Al4In2P2As3Sb (Cm)

Al4In2P2As3Sb was derived from Ga6P2As3Sb (Cm; itself made from GaAs by substitution) by replacing Ga by In, then replacing 66.7% of the In by Al in an ordered pattern.

The geometry is from r2SCAN (VASP, 450 eV cutoff) under symmetry constraints. Single-point runs followed with the hybrid B3LYP (VASP).

Computing times, on virtual CPUs of a shared server
Method | k-points | One run
r2SCAN (VASP) | 6×3×6 | not given
r2SCAN (GPAW) | 6×3×6 | 22 min on 8 CPUs
SCAN (GPAW) | 6×3×6 | 21 min on 8 CPUs
B3LYP (VASP) | 3×2×3 | not given
One run is the wall time to compute the 12-atom cell from scratch, at fixed geometry with those k-points, plus any analysis of its bands, orbitals and charges, which differs between methods.

The formation energy's elemental references include orthorhombic P.

{"space_group": "Cm (No. 8)", "abc_angstrom": [17.977, 4.122, 8.232], "angles": [90, 103.09, 90], "sites": [["P", "2a", 0.5973, 0, 0.0432], ["P", "2a", 0.247, 0, 0.8653], ["In", "2a", 0.0096, 0, 0.9958], ["Al", "2a", 0.6745, 0, 0.8446], ["Al", "2a", 0.327, 0, 0.6702], ["Al", "2a", 0.989, 0, 0.5026], ["Al", "2a", 0.6678, 0, 0.3248], ["In", "2a", 0.3317, 0, 0.16], ["As", "2a", 0.2462, 0, 0.3817], ["As", "2a", 0.9218, 0, 0.2114], ["As", "2a", 0.907, 0, 0.7043], ["Sb", "2a", 0.5809, 0, 0.5461]]}

At 0 K, the machine-learned potential PET-MAD-S 1.6 finds no imaginary vibration in a supercell of 24 atoms. Its r2SCAN energy of mixing from In6P2As3Sb and Al6P2As3Sb in the Cm structure is +11 meV/atom.

Property | r2SCAN | B3LYP
Band gap (eV) | 1.25 | 1.97
Formation energy (eV/atom) | −0.487 | n/a
Volume per atom (Å³) | 24.76 | n/a
Harmonic-mean electron mass (m_e) | 0.139 | n/a

In r2SCAN the gap is direct; the valence edge is mainly Sb p and As p. PBEsol in the program VASP disagrees on the formation energy, giving −0.310 eV/atom. Rev-vdW-DF2 in the program Quantum ESPRESSO disagrees on the band gap, giving 0.73 eV. The tight-binding model GFN1-xTB has no result, as it failed a test of convergence.